Relaxed structures: Ag5Cu4

The amount of Au in Ag5Cu4 was varied, by putting it in place of one Ag atom (site 1 of 3) in cells of 36 and 9 atoms. In each cell the atoms and the lattice relaxed.

Ag5Cu4 (R3), relaxed in HSE06:
{"group": "R3", "cell": {"a": 4.868, "c": 20.216}, "sites": [["Ag", "3a", 0, 0, 0.3319], ["Ag", "3a", 0, 0, 0.6652], ["Ag", "9b", 0.0032, 0.3357, 0.5461], ["Cu", "3a", 0, 0, 0.9989], ["Cu", "9b", 0.0002, 0.68, 0.1035]]}

Ag5Cu4 (R3), relaxed in HSE12s:
{"group": "R3", "cell": {"a": 4.885, "c": 20.317}, "sites": [["Ag", "3a", 0, 0, 0.3349], ["Ag", "3a", 0, 0, 0.6681], ["Ag", "9b", 0.0007, 0.3311, 0.1205], ["Cu", "3a", 0, 0, 0.0014], ["Cu", "9b", 0.0001, 0.6791, 0.8965]]}

Au substituting for Ag (site 1 of 3) in Ag5Cu4 (R3), 5% Au, relaxed in r2SCAN:
{"group": "R3", "cell": {"a": 9.643, "c": 19.933}, "sites": [["Ag", "3a", 0, 0, 0.6651], ["Ag", "9b", 0.0003, 0.3349, 0.8788], ["Ag", "9b", 0.0008, 0.8355, 0.8793], ["Ag", "9b", 0.0009, 0.5, 0.3318], ["Ag", "9b", 0.0013, 0.8329, 0.2132], ["Ag", "9b", 0.0021, 0.5011, 0.6658], ["Ag", "9b", 0.1674, 0.6691, 0.2121], ["Au", "3a", 0, 0, 0.3341], ["Cu", "3a", 0, 0, 0.9996], ["Cu", "9b", 0.0017, 0.5015, 0.9995], ["Cu", "9b", 0.0078, 0.671, 0.437], ["Cu", "9b", 0.0093, 0.1764, 0.4364], ["Cu", "9b", 0.1589, 0.0017, 0.1034], ["Cu", "9b", 0.1672, 0.4918, 0.4363]]}

Au substituting for Ag (site 1 of 3) in Ag5Cu4 (R3), 5% Au, relaxed in PBEsol:
{"group": "R3", "cell": {"a": 9.551, "c": 19.786}, "sites": [["Ag", "3a", 0, 0, 0.6649], ["Ag", "9b", 0.0002, 0.3348, 0.8791], ["Ag", "9b", 0.0005, 0.8352, 0.8795], ["Ag", "9b", 0.0007, 0.5001, 0.3317], ["Ag", "9b", 0.0012, 0.8329, 0.2132], ["Ag", "9b", 0.0018, 0.501, 0.6652], ["Ag", "9b", 0.1672, 0.6687, 0.2125], ["Au", "3a", 0, 0, 0.3334], ["Cu", "3a", 0, 0, 0.999], ["Cu", "9b", 0.0015, 0.5012, 0.9989], ["Cu", "9b", 0.0063, 0.671, 0.4371], ["Cu", "9b", 0.0072, 0.1745, 0.4367], ["Cu", "9b", 0.1599, 0.0009, 0.1035], ["Cu", "9b", 0.1672, 0.493, 0.4366]]}

Au substituting for Ag (site 1 of 3) in Ag5Cu4 (R3), 20% Au, relaxed in r2SCAN:
9
Lattice="-4.8232 0 0 -2.4116 -4.1771 0 2.4116 1.3923 6.6498" pbc="T T T"
Au -4.823 -2.785 0.001
Ag -2.412 -1.392 0.03
Cu 0 0 0.012
Ag -3.206 -2.798 2.416
Ag -0.797 -1.378 2.416
Ag -3.232 -0.002 2.416
Cu -1.535 -2.774 4.587
Cu -4.047 -1.461 4.587
Cu -1.654 0.058 4.587

Au substituting for Ag (site 1 of 3) in Ag5Cu4 (R3), 20% Au, relaxed in PBEsol:
9
Lattice="-4.7803 0 0 -2.3901 -4.1398 0 2.3901 1.3799 6.5908" pbc="T T T"
Au -4.78 -2.76 0.009
Ag -2.39 -1.38 0.035
Cu 0 0 0.025
Ag -3.178 -2.772 2.389
Ag -0.791 -1.367 2.389
Ag -3.201 -0.001 2.389
Cu -1.532 -2.754 4.543
Cu -4.009 -1.436 4.543
Cu -1.629 0.05 4.543

Au substituting for Ag (site 1 of 3) in Ag5Cu4 (R3), 20% Au, relaxed in HSE06:
9
Lattice="-4.8665 0 0 -2.4332 -4.2145 0 2.4332 1.4048 6.7315" pbc="T T T"
Au -4.866 -2.81 0.008
Ag -2.433 -1.405 0.037
Cu 0 0 0.027
Ag -3.239 -2.822 2.438
Ag -0.803 -1.394 2.438
Ag -3.258 0.002 2.438
Cu -1.568 -2.795 4.641
Cu -4.07 -1.459 4.641
Cu -1.662 0.04 4.641

Au substituting for Ag (site 1 of 3) in Ag5Cu4 (R3), 20% Au, relaxed in HSE12s:
9
Lattice="-4.8842 0 0 -2.4421 -4.2299 0 2.4421 1.41 6.7532" pbc="T T T"
Au -4.884 -2.82 0.009
Ag -2.442 -1.41 0.039
Cu 0 0 0.032
Ag -3.252 -2.832 2.444
Ag -0.805 -1.4 2.444
Ag -3.269 0.003 2.444
Cu -1.578 -2.803 4.656
Cu -4.081 -1.462 4.656
Cu -1.668 0.035 4.656
